Relaxed structures: Ta4VW

Shear strain was applied to Ta4VW between [010] and [001]. The strain is the decrease of the right angle between them, in hundredths of a radian. Indices refer to the conventional cell of the ordered crystal (C2/m). Only the atoms relaxed in the strained cells.

Ta4VW (C2/m), relaxed in r2SCAN (VASP):
{"group": "C2/m", "cell": {"a": 10.304, "b": 3.222, "c": 6.451, "beta": 108.08}, "sites": [["Ta", "4i", 0.1587, 0.5, 0.3281], ["Ta", "4i", 0.1607, 0.5, 0.8319], ["V", "2a", 0, 0, 0], ["W", "2c", 0, 0, 0.5]]}

Ta4VW (C2/m), relaxed in PBEsol (VASP):
{"group": "C2/m", "cell": {"a": 10.221, "b": 3.2, "c": 6.403, "beta": 108.17}, "sites": [["Ta", "4i", 0.1595, 0.5, 0.3278], ["Ta", "4i", 0.161, 0.5, 0.8326], ["V", "2a", 0, 0, 0], ["W", "2c", 0, 0, 0.5]]}

Ta4VW (C2/m), +0.75% shear strain between [010] and [001], relaxed in r2SCAN (VASP):
{"group": "P-1", "cell": {"a": 3.222, "b": 5.394, "c": 6.451, "alpha": 107.11, "beta": 90.43, "gamma": 107.24}, "sites": [["Ta", "2i", 0.3393, 0.6786, 0.1681], ["Ta", "2i", 0.3413, 0.6825, 0.672], ["V", "1a", 0, 0, 0], ["W", "1b", 0, 0, 0.5]]}

Ta4VW (C2/m), +0.75% shear strain between [010] and [001], relaxed in PBEsol (VASP):
{"group": "P-1", "cell": {"a": 3.2, "b": 5.352, "c": 6.402, "alpha": 107.2, "beta": 90.43, "gamma": 107.26}, "sites": [["Ta", "2i", 0.339, 0.6781, 0.1675], ["Ta", "2i", 0.3407, 0.681, 0.6722], ["V", "1a", 0, 0, 0], ["W", "1b", 0, 0, 0.5]]}

Ta4VW (C2/m), +1.5% shear strain between [010] and [001], relaxed in r2SCAN (VASP):
{"group": "P-1", "cell": {"a": 3.222, "b": 5.391, "c": 6.452, "alpha": 106.99, "beta": 90.86, "gamma": 107.12}, "sites": [["Ta", "2i", 0.3393, 0.6787, 0.1681], ["Ta", "2i", 0.3413, 0.6825, 0.672], ["V", "1a", 0, 0, 0], ["W", "1b", 0, 0, 0.5]]}

Ta4VW (C2/m), +1.5% shear strain between [010] and [001], relaxed in PBEsol (VASP):
{"group": "P-1", "cell": {"a": 3.2, "b": 5.348, "c": 6.402, "alpha": 107.08, "beta": 90.86, "gamma": 107.14}, "sites": [["Ta", "2i", 0.3389, 0.6782, 0.1675], ["Ta", "2i", 0.3408, 0.6809, 0.6722], ["V", "1a", 0, 0, 0], ["W", "1b", 0, 0, 0.5]]}

Ta4VW (C2/m), +2.25% shear strain between [010] and [001], relaxed in r2SCAN (VASP):
{"group": "P-1", "cell": {"a": 3.222, "b": 5.387, "c": 6.452, "alpha": 106.86, "beta": 91.29, "gamma": 107.0}, "sites": [["Ta", "2i", 0.3393, 0.6788, 0.1681], ["Ta", "2i", 0.3414, 0.6824, 0.672], ["V", "1a", 0, 0, 0], ["W", "1b", 0, 0, 0.5]]}

Ta4VW (C2/m), +2.25% shear strain between [010] and [001], relaxed in PBEsol (VASP):
{"group": "P-1", "cell": {"a": 3.2, "b": 5.345, "c": 6.402, "alpha": 106.96, "beta": 91.29, "gamma": 107.01}, "sites": [["Ta", "2i", 0.3388, 0.6782, 0.1674], ["Ta", "2i", 0.3409, 0.6809, 0.6722], ["V", "1a", 0, 0, 0], ["W", "1b", 0, 0, 0.5]]}
